Relaxed structures: MgZnGe4O10

In MgZnGe4O10, every Ge atom was replaced by Si, Zr or Sn. Each began in the structure of MgZnGe4O10, and the atoms and the lattice relaxed within its symmetry.

MgZnGe4O10 (Amm2), relaxed in LDA (SIESTA):
{"group": "Amm2", "cell": {"a": 9.717, "b": 3.618, "c": 9.734}, "sites": [["Ge", "4c", 0.1869, 0, 0.8696], ["Ge", "4c", 0.3146, 0, 0.1301], ["Mg", "2b", 0.5, 0, 0.8052], ["O", "2a", 0, 0, 0.7904], ["O", "2b", 0.5, 0, 0.2093], ["O", "4c", 0.1388, 0, 0.0501], ["O", "4c", 0.1965, 0, 0.3104], ["O", "4c", 0.307, 0, 0.6907], ["O", "4c", 0.3629, 0, 0.9504], ["Zn", "2a", 0, 0, 0.1923]]}

MgZnSi4O10 (Amm2), relaxed in r2SCAN (our DFT code):
{"group": "Amm2", "cell": {"a": 9.681, "b": 3.163, "c": 9.949}, "sites": [["Mg", "2b", 0.5, 0, 0.8012], ["O", "2a", 0, 0, 0.8256], ["O", "2b", 0.5, 0, 0.1749], ["O", "4c", 0.147, 0, 0.0573], ["O", "4c", 0.1905, 0, 0.3336], ["O", "4c", 0.3124, 0, 0.669], ["O", "4c", 0.3559, 0, 0.943], ["Si", "4c", 0.1753, 0, 0.8924], ["Si", "4c", 0.3269, 0, 0.1073], ["Zn", "2a", 0, 0, 0.1931]]}

MgZnZr4O10 (Amm2), relaxed in r2SCAN (our DFT code):
{"group": "Amm2", "cell": {"a": 10.507, "b": 3.973, "c": 10.372}, "sites": [["Mg", "2b", 0.5, 0, 0.816], ["O", "2a", 0, 0, 0.7705], ["O", "2b", 0.5, 0, 0.2315], ["O", "4c", 0.1374, 0, 0.0487], ["O", "4c", 0.1871, 0, 0.3067], ["O", "4c", 0.3199, 0, 0.695], ["O", "4c", 0.3637, 0, 0.9517], ["Zn", "2a", 0, 0, 0.1784], ["Zr", "4c", 0.1819, 0, 0.8623], ["Zr", "4c", 0.3205, 0, 0.1374]]}

MgZnZr4O10 (Amm2), relaxed in LDA (SIESTA):
{"group": "Amm2", "cell": {"a": 10.387, "b": 3.932, "c": 10.31}, "sites": [["Mg", "2b", 0.5, 0, 0.8144], ["O", "2a", 0, 0, 0.7691], ["O", "2b", 0.5, 0, 0.2309], ["O", "4c", 0.1366, 0, 0.0491], ["O", "4c", 0.1843, 0, 0.3048], ["O", "4c", 0.32, 0, 0.6968], ["O", "4c", 0.3631, 0, 0.9514], ["Zn", "2a", 0, 0, 0.1815], ["Zr", "4c", 0.1812, 0, 0.8627], ["Zr", "4c", 0.3196, 0, 0.1372]]}

MgZnSn4O10 (Amm2), relaxed in LDA (SIESTA):
{"group": "Amm2", "cell": {"a": 10.168, "b": 3.945, "c": 10.412}, "sites": [["Mg", "2b", 0.5, 0, 0.8106], ["O", "2a", 0, 0, 0.7708], ["O", "2b", 0.5, 0, 0.2287], ["O", "4c", 0.1338, 0, 0.052], ["O", "4c", 0.1834, 0, 0.302], ["O", "4c", 0.3179, 0, 0.6987], ["O", "4c", 0.3659, 0, 0.9484], ["Sn", "4c", 0.1823, 0, 0.8647], ["Sn", "4c", 0.3173, 0, 0.1351], ["Zn", "2a", 0, 0, 0.188]]}

MgZnSi4O10 (Amm2), held on the lattice of MgZnGe4O10, relaxed in PBE (our DFT code):
{"group": "Amm2", "cell": {"a": 9.907, "b": 3.644, "c": 9.842}, "sites": [["Mg", "2b", 0.5, 0, 0.8056], ["O", "2a", 0, 0, 0.8034], ["O", "2b", 0.5, 0, 0.1959], ["O", "4c", 0.1477, 0, 0.0462], ["O", "4c", 0.2049, 0, 0.3155], ["O", "4c", 0.3018, 0, 0.6866], ["O", "4c", 0.3569, 0, 0.9546], ["Si", "4c", 0.1941, 0, 0.8734], ["Si", "4c", 0.311, 0, 0.1266], ["Zn", "2a", 0, 0, 0.1893]]}

MgZnSi4O10 (Amm2), held on the lattice of MgZnGe4O10, relaxed in r2SCAN (our DFT code):
{"group": "Amm2", "cell": {"a": 9.772, "b": 3.584, "c": 9.7}, "sites": [["Mg", "2b", 0.5, 0, 0.8052], ["O", "2a", 0, 0, 0.8054], ["O", "2b", 0.5, 0, 0.1942], ["O", "4c", 0.147, 0, 0.0473], ["O", "4c", 0.203, 0, 0.3176], ["O", "4c", 0.3021, 0, 0.6844], ["O", "4c", 0.3565, 0, 0.9534], ["Si", "4c", 0.1915, 0, 0.8741], ["Si", "4c", 0.3123, 0, 0.1258], ["Zn", "2a", 0, 0, 0.1901]]}

MgZnSi4O10 (Amm2), held on the lattice of MgZnGe4O10, relaxed in LDA (SIESTA):
{"group": "Amm2", "cell": {"a": 9.714, "b": 3.618, "c": 9.731}, "sites": [["Mg", "2b", 0.5, 0, 0.8061], ["O", "2a", 0, 0, 0.8033], ["O", "2b", 0.5, 0, 0.1954], ["O", "4c", 0.145, 0, 0.0462], ["O", "4c", 0.2035, 0, 0.3126], ["O", "4c", 0.2996, 0, 0.6889], ["O", "4c", 0.3565, 0, 0.9547], ["Si", "4c", 0.1921, 0, 0.8713], ["Si", "4c", 0.3096, 0, 0.1284], ["Zn", "2a", 0, 0, 0.1908]]}
